Relaxed structures: CaZnF4

One point defect at a time was put into CaZnF4: Zn vacancy; Cu interstitial. The perfect cell has 24 atoms. Its lattice was held, and the atoms relaxed.

CaZnF4 (C2/c), relaxed in r2SCAN (VASP):
{"group": "C2/c", "cell": {"a": 7.449, "b": 10.989, "c": 5.267, "beta": 135.0}, "sites": [["Ca", "4e", 0, 0.375, 0.75], ["F", "8f", 0.1805, 0.215, 0.6891], ["F", "8f", 0.2414, 0.4651, 0.6721], ["Zn", "4e", 0, 0.1249, 0.25]]}

CaZnF4 (started in C2/c), relaxed in PBEsol (Quantum ESPRESSO) (doubtful: it relaxed to a cell whose proportions differ from the given one's by over 8%):
{"group": "I4_1/a", "origin": 2, "cell": {"a": 5.248, "c": 10.966}, "sites": [["Ca", "4a", 0, 0.25, 0.125], ["F", "16f", 0.1801, 0.0109, 0.2856], ["Zn", "4b", 0, 0.25, 0.625]]}

A neutral Zn vacancy in CaZnF4 (C2/c), 24-atom cell, spin-polarized, relaxed in r2SCAN (VASP):
23
Lattice="-2.6337 2.6337 -5.4945 2.6337 -2.6337 -5.4945 -5.2674 -5.2674 0" pbc="T T T"
F -1.262 -1.625 -10.143
F -4.091 -3.48 -9.826
Ca -5.267 -2.634 -8.162
Zn -2.634 0 -7.997
F -1.8 -1.781 -7.515
F -4.152 -3.74 -6.666
F -3.857 -0.828 -6.643
F -1.411 0.828 -6.643
F -0.745 -4.106 -6.38
F 0.745 -1.161 -6.38
Ca -2.488 -2.773 -5.532
Ca 2.488 -2.494 -5.532
Zn -5.312 -4.964 -5.371
Zn -5.223 -0.304 -5.371
F -1.372 -1.009 -4.648
F -3.81 -4.421 -4.331
F -6.416 -3.765 -4.256
F -4.119 -1.502 -4.256
F -1.334 -3.475 -3.644
F 1.334 -1.792 -3.644
Ca -2.634 0 -2.989
F -0.833 -0.852 -2.021
F -3.749 -4.161 -1.171

A neutral Zn vacancy in CaZnF4 (C2/c), 24-atom cell, spin-polarized, relaxed in PBEsol (Quantum ESPRESSO):
23
Lattice="-2.6238 2.6238 -5.4832 2.6238 -2.6238 -5.4832 -5.2477 -5.2477 0" pbc="T T T"
F -1.273 -1.604 -10.127
F -4.086 -3.493 -9.79
Ca -5.248 -2.624 -8.147
Zn -2.624 0 -7.976
F -1.766 -1.781 -7.494
F -4.14 -3.714 -6.647
F -3.838 -0.842 -6.639
F -1.41 0.842 -6.639
F -0.781 -4.089 -6.362
F 0.781 -1.159 -6.362
Ca -2.482 -2.757 -5.522
Ca 2.482 -2.49 -5.522
Zn -5.28 -4.952 -5.36
Zn -5.215 -0.296 -5.36
F -1.351 -1.02 -4.644
F -3.785 -4.378 -4.307
F -6.427 -3.766 -4.242
F -4.068 -1.481 -4.242
F -1.324 -3.468 -3.641
F 1.324 -1.779 -3.641
Ca -2.624 0 -3.015
F -0.858 -0.843 -2.011
F -3.732 -4.157 -1.164

A neutral Cu interstitial in CaZnF4 (C2/c), 24-atom cell, spin-polarized, relaxed in r2SCAN (VASP):
25
Lattice="-2.6337 2.6337 -5.4945 2.6337 -2.6337 -5.4945 -5.2674 -5.2674 0" pbc="T T T"
Ca 0.005 -0.01 -10.935
F -1.095 -1.88 -10.086
Cu -2.531 -2.835 -8.869
Ca -5.311 -2.646 -8.19
Zn -2.52 0.08 -8.093
F -1.629 -1.472 -7.345
F -3.667 -4.051 -6.951
F -6.289 -3.944 -6.517
F 1.023 -1.419 -6.456
F -0.768 -3.719 -6.395
F -4.201 -1.475 -6.432
Zn -5.015 -5.142 -5.623
Ca -2.439 -2.631 -5.383
F -1.785 -5.88 -4.748
F -1.109 -0.849 -4.586
F -3.974 -4.166 -4.308
F -6.576 -3.405 -3.708
F 1.444 -1.743 -3.685
F -1.114 -3.675 -3.619
F -3.098 -1.992 -3.331
Zn -5.014 -2.524 -2.895
Ca -2.346 0.066 -2.782
F -4.197 -3.898 -1.678
F -0.885 -1.244 -1.698
Zn -2.752 -2.755 -0.303

A neutral Cu interstitial in CaZnF4 (C2/c), 24-atom cell, spin-polarized, relaxed in PBEsol (Quantum ESPRESSO) (doubtful: it relaxed to a cell whose proportions differ from the given one's by over 8%):
25
Lattice="-2.6238 2.6238 -5.4832 2.6238 -2.6238 -5.4832 -5.2477 -5.2477 0" pbc="T T T"
Ca -5.207 -5.234 -10.923
F -1.055 -1.816 -10.039
Cu -2.55 -2.817 -8.774
Zn -2.498 0.105 -8.104
F -1.62 -1.449 -7.318
F -3.69 -4.038 -6.969
F -6.292 -3.943 -6.53
F -0.825 -3.75 -6.421
F -4.211 -1.496 -6.403
F 1.011 -1.433 -6.435
Zn -5.023 -5.126 -5.606
Ca -2.441 -2.621 -5.388
F -1.655 -5.92 -4.686
F -1.096 -0.873 -4.548
F -3.885 -4.19 -4.349
F -6.51 -3.427 -3.733
F 1.472 -1.723 -3.692
F -1.149 -3.618 -3.61
F -3.189 -1.901 -3.429
Zn -5.023 -2.515 -2.824
Ca -2.331 0.07 -2.778
Ca -2.679 -5.244 -2.694
F -4.228 -3.936 -1.704
F -0.935 -1.283 -1.665
Zn -2.611 -2.667 -0.231
